Relaxed structures: Sr3PdSn3Bi2

The outermost plane of Sr on both faces of a (10-10) film of Sr3PdSn3Bi2 was replaced by Ca, Ba or Eu. The film has 18 atoms in its cell. They relaxed, at the in-plane lattice that an earlier step gave it.

A (10-10) film of Sr3PdSn3Bi2, about 14 Å thick (on the ordered crystal's own axes), relaxed in PBEsol:
18
Lattice="8.1229 0 0 0 4.5793 0 0 0 25.5731" pbc="T T F"
Sr 2.652 0 6.571
Bi 0.234 2.29 6.826
Sn 4.99 2.29 7.647
Sr 7.211 0 9.025
Sn 2.125 2.29 9.203
Pd 3.895 0 9.368
Sn 4.971 2.29 10.615
Bi 8.07 2.29 11.436
Sr 2.405 0 12.116
Sr 6.467 0 13.457
Bi 4.009 2.29 14.137
Sn 0.909 2.29 14.958
Pd 7.956 0 16.205
Sn 6.187 2.29 16.37
Sr 3.15 0 16.548
Sn 0.928 2.29 17.926
Bi 4.295 2.29 18.747
Sr 6.714 0 19.002

A (10-10) film of Sr3PdSn3Bi2, about 14 Å thick (on the ordered crystal's own axes), with Ca for the outermost Sr, relaxed in PBEsol:
18
Lattice="8.1229 0 0 0 4.5793 0 0 0 25.4306" pbc="T T F"
Ca 2.649 0 6.719
Bi 0.405 2.29 6.762
Sn 4.911 2.29 7.594
Sr 7.198 0 8.881
Sn 2.144 2.29 9.191
Pd 3.89 0 9.363
Sn 4.982 2.29 10.57
Bi 8.029 2.29 11.347
Sr 2.345 0 12.095
Sr 6.407 0 13.335
Bi 3.967 2.29 14.083
Sn 0.92 2.29 14.86
Pd 7.951 0 16.067
Sn 6.206 2.29 16.239
Sr 3.137 0 16.55
Sn 0.85 2.29 17.837
Ca 6.71 0 18.711
Bi 4.467 2.29 18.668

A (10-10) film of Sr3PdSn3Bi2, about 14 Å thick (on the ordered crystal's own axes), with Ba for the outermost Sr, relaxed in PBEsol:
18
Lattice="8.1229 0 0 0 4.5793 0 0 0 25.4306" pbc="T T F"
Ba 2.644 0 6.299
Bi 0.09 2.29 6.763
Sn 5.026 2.29 7.575
Sr 7.217 0 9.025
Sn 2.114 2.29 9.087
Pd 3.912 0 9.208
Sn 4.966 2.29 10.534
Bi 8.113 2.29 11.387
Sr 2.471 0 11.989
Sr 6.532 0 13.442
Bi 4.051 2.29 14.043
Sn 0.904 2.29 14.897
Pd 7.973 0 16.223
Sn 6.176 2.29 16.344
Sr 3.156 0 16.405
Sn 0.965 2.29 17.856
Bi 4.152 2.29 18.667
Ba 6.706 0 19.131

A (10-10) film of Sr3PdSn3Bi2, about 14 Å thick (on the ordered crystal's own axes), with Eu for the outermost Sr, spin-polarized, relaxed in PBEsol:
18
Lattice="8.1229 0 0 0 4.5793 0 0 0 25.4306" pbc="T T F"
Eu 2.683 0 6.664
Bi 0.375 2.29 6.761
Sn 4.923 2.29 7.619
Sr 7.187 0 8.907
Sn 2.148 2.29 9.18
Pd 3.885 0 9.392
Sn 4.977 2.29 10.597
Bi 8.037 2.29 11.356
Sr 2.338 0 12.097
Sr 6.399 0 13.334
Bi 3.975 2.29 14.075
Sn 0.915 2.29 14.833
Pd 7.947 0 16.039
Sn 6.21 2.29 16.25
Sr 3.126 0 16.524
Sn 0.861 2.29 17.812
Bi 4.436 2.29 18.67
Eu 6.744 0 18.767
